InGaAlP3 (C2221)

This crystal was modelled from InGaAlP3 (Imm2; itself made from GaP by substitution) by rearranging the Al and Ga atoms into a pattern of space group C2221.

Method
The DFT code relaxed the cell in PBEsol, with the DFT code's soft PAW datasets, plane waves to 420 eV, Gaussian smearing of 0.02 eV. That geometry also served for the hybrid PBE0 and r2SCAN+SOC. A copy was also relaxed with the machine-learned potential MACE-MPA-0+D3(BJ).

Computing times, on virtual CPUs of a shared Intel Xeon (Granite Rapids) server
Method | k-points | One run
PBEsol | 5×5×5 | 2.8 min on 1 CPU
r2SCAN+SOC | 5×5×5 | 11 min on 2 CPUs
PBE0 | 3×3×3 | 3.3 min on 4 CPUs
One run is the wall time to compute the 12-atom cell from scratch, at fixed geometry with those k-points, plus any analysis of its bands, orbitals and charges, which differs between methods.

The formation energy's elemental references include orthorhombic P.

Structure
The crystal is orthorhombic, C2221 (No. 20), with a = 5.584 Å, b = 16.835 Å, c = 5.586 Å. Its sites are Al 4b (0, 0.0794, 1/4); Ga 4b (0, 0.4209, 1/4); P 4a (0.749, 0, 0), 8c (1/4, 0.3427, 0.499); In 4b (0, 0.7497, 1/4). Al has 4 P at 2.37 to 2.39 Å; In has 4 P at 2.52 Å; Ga has 4 P at 2.37 to 2.38 Å.

Stability
At 0 K, PBEsol finds no imaginary vibration at the zone centre.

Properties
Property | Method and value
Band gap (eV) | PBEsol gives 1.45, PBE0 gives 2.90, r2SCAN+SOC gives 1.83
Formation energy (eV/atom) | PBEsol gives −0.382, MACE-MPA-0+D3(BJ) gives −0.372
Volume per atom (Å³) | PBEsol gives 21.88, MACE-MPA-0+D3(BJ) gives 22.05
Bulk modulus (GPa) | PBEsol gives 79, MACE-MPA-0+D3(BJ) gives 87
Harmonic-mean hole mass (m_e) | PBEsol gives 0.24
Shear modulus (GPa) | PBEsol gives 42, MACE-MPA-0+D3(BJ) gives 39

In PBEsol the gap is nearly direct in this ordered cell; the valence edge is mainly P p.